Crystal record: Mg3P2 (P-3m1)

Mg3P2 was built from Mg3Sb2 (P-3m1) by replacing Sb by P.

Method
We optimised the atoms and lattice with plane-wave PBEsol in our DFT code, keeping the symmetry. We then ran G0W0@PBE (VASP) on the result. For comparison we relaxed it with the machine-learned potential PET-OMAD-S and r2SCAN (our DFT code).

Computing times, on virtual CPUs of a shared Intel Xeon (Granite Rapids) server
Method | k-points | One run
PBEsol (our DFT code) | 7×7×4 | 10 s on 1 CPU
r2SCAN (our DFT code) | 7×7×4 | 7.2 s on 1 CPU
PBE0 (VASP) | 4×4×2 | not given
G0W0@PBE (VASP) | 3×3×2 | not given
G0W0@PBE (ABINIT) | 3×3×2 | not given
PET-OMAD-S | n/a | under 1 s on 1 CPU
One run is the wall time to compute the 5-atom cell from scratch, at fixed geometry with those k-points, plus any analysis of its bands, orbitals and charges, which differs between methods.

The G0W0@PBE gap is rough, as its k-mesh is coarse. The formation energy's elemental references include orthorhombic P.

Properties
Property | PBEsol | G0W0@PBE | PET-OMAD-S | r2SCAN
Band gap (eV) | 1.12 | 1.77 | n/a | 1.64
Formation energy (eV/atom) | −0.650 | n/a | −0.644 | −0.785
Volume per atom (Å³) | 19.23 | n/a | 19.22 | 19.44
Mean static permittivity | 21.3 | n/a | n/a | 20.4
Bulk modulus (GPa) | 64 | n/a | 62 | 66
Harmonic-mean electron mass (m_e) | 0.334 | n/a | n/a | 0.341
Harmonic-mean hole mass (m_e) | 0.29 | n/a | n/a | 0.35
Mean electronic permittivity | 9.36 | n/a | n/a | 7.83

In PBEsol the gap is indirect; the valence edge is mainly P p; the conduction edge is mainly Mg s. The hybrid PBE0 in the program VASP disagrees on the band gap, giving 2.53 eV.

Stability
At 0 K, PBEsol finds no imaginary vibration at the zone centre.

Structure
data_Mg3P2
_symmetry_space_group_name_H-M 'P-3m1'
_symmetry_Int_Tables_number 164
_cell_length_a 4.137
_cell_length_b 4.137
_cell_length_c 6.485
_cell_angle_alpha 90
_cell_angle_beta 90
_cell_angle_gamma 120
loop_
_atom_site_label
_atom_site_fract_x
_atom_site_fract_y
_atom_site_fract_z
Mg1 0 0 0
Mg2 0.6667 0.3333 0.3551
P1 0.3333 0.6667 0.2321